Crystal record: Mg2PdPtH8 (C2/m)

Mg2PdPtH8 was built from CaPtH4 (Immm) by replacing 50% of the Pt by Pd in an ordered pattern, then replacing Ca by Mg.

How was it computed?
r2SCAN: meta-GGA DFT (our DFT code), gave the structure
HSE06: hybrid DFT (our DFT code), relaxed for itself
PBEsol: plane-wave DFT (our DFT code), relaxed for itself
PET-MAD-S 1.6: machine-learned potential, relaxed for itself

Computing times, on virtual CPUs of a shared AMD EPYC server
Method | k-points | One run
r2SCAN (our DFT code) | 7×7×7 | 82 s on 1 CPU
r2SCAN (VASP) | 7×7×7 | not given
PBEsol (our DFT code) | 7×7×7 | 35 s on 1 CPU
r2SCAN+SOC (our DFT code) | 7×7×7 | 64 s on 2 CPUs
HSE06 (our DFT code) | 7×7×7 | 73 s on 4 CPUs
HSE12+SOC (our DFT code) | 7×7×7 | 3.5 min on 16 CPUs
PET-MAD-S 1.6 | n/a | under 1 s on 1 CPU
One run is the wall time to compute the 12-atom cell from scratch, at fixed geometry with those k-points, plus any analysis of its bands, orbitals and charges, which differs between methods.

An atom moved by 0.9 Å as the cell relaxed, so its bonds may not be those that it was built with. The cell's proportions changed by 55% as it relaxed. HSE06 tends to make a metal's bands too wide and its moments too large, so a GGA is often nearer to measurement. The density of states is a broadened average over interpolated bands, and can be 20% or more from the value at the Fermi level itself.

Where are the atoms?
The crystal is monoclinic, C2/m (No. 12), with a = 8.761 Å, b = 4.555 Å, c = 5.975 Å, β = 110.6°. Its sites are H 8j (0.143, 0.253, 0.083), 8j (0.144, 0.261, 0.530); Mg 4i (0.119, 0, 0.786); Pd 2b (0, 1/2, 0); Pt 2d (0, 1/2, 1/2).

What does the calculation predict?
Formation energy (eV/atom): r2SCAN gives −0.212, HSE06 gives −0.230, PBEsol gives −0.223, PET-MAD-S 1.6 gives −0.182
Volume per atom (Å³): r2SCAN gives 9.30, HSE06 gives 9.37, PBEsol gives 8.87, PET-MAD-S 1.6 gives 9.42
Density of states within 0.4 eV of E_F (states/eV per atom): r2SCAN gives 0.04, HSE06 gives 0.03, PBEsol gives 0.05
Highest phonon at Γ (cm⁻¹): HSE06 gives 2197, PET-MAD-S 1.6 gives 2216

It has no band gap in r2SCAN. It has none in HSE06 either.

What is known of its stability?
At 0 K, PBEsol finds it unstable, with imaginary vibration at the zone centre (down to 35i cm⁻¹).